Relaxed structures: SnSi7C4Ge4

In SnSi7C4Ge4, every Sn atom was replaced by Nb, Hf or Pb. Each began in the structure of SnSi7C4Ge4, and the atoms and the lattice relaxed within its symmetry.

SnSi7C4Ge4 (P3m1), unstable to distortion according to a learned potential, relaxed in rev-vdW-DF2 (VASP):
{"group": "P3m1", "cell": {"a": 3.06, "c": 30.766}, "sites": [["C", "1a", 0, 0, 0.043], ["C", "1a", 0, 0, 0.6146], ["C", "1b", "1/3", "2/3", 0.9607], ["C", "1c", "2/3", "1/3", 0.8785], ["Ge", "1b", "1/3", "2/3", 0.3298], ["Ge", "1b", "1/3", "2/3", 0.718], ["Ge", "1c", "2/3", "1/3", 0.1443], ["Ge", "1c", "2/3", "1/3", 0.486], ["Si", "1a", 0, 0, 0.5532], ["Si", "1a", 0, 0, 0.9809], ["Si", "1b", "1/3", "2/3", 0.6362], ["Si", "1b", "1/3", "2/3", 0.8986], ["Si", "1c", "2/3", "1/3", 0.0633], ["Si", "1c", "2/3", "1/3", 0.396], ["Si", "1c", "2/3", "1/3", 0.8161], ["Sn", "1b", "1/3", "2/3", 0.2328]]}

PbSi7C4Ge4 (P3m1), unstable to distortion according to a learned potential, relaxed in rev-vdW-DF2 (VASP):
{"group": "P3m1", "cell": {"a": 3.073, "c": 30.957}, "sites": [["C", "1a", 0, 0, 0.0415], ["C", "1a", 0, 0, 0.6156], ["C", "1b", "1/3", "2/3", 0.9598], ["C", "1c", "2/3", "1/3", 0.8781], ["Ge", "1b", "1/3", "2/3", 0.3325], ["Ge", "1b", "1/3", "2/3", 0.7182], ["Ge", "1c", "2/3", "1/3", 0.1418], ["Ge", "1c", "2/3", "1/3", 0.4877], ["Pb", "1b", "1/3", "2/3", 0.2319], ["Si", "1a", 0, 0, 0.5546], ["Si", "1a", 0, 0, 0.9797], ["Si", "1b", "1/3", "2/3", 0.6369], ["Si", "1b", "1/3", "2/3", 0.898], ["Si", "1c", "2/3", "1/3", 0.0615], ["Si", "1c", "2/3", "1/3", 0.398], ["Si", "1c", "2/3", "1/3", 0.8161]]}
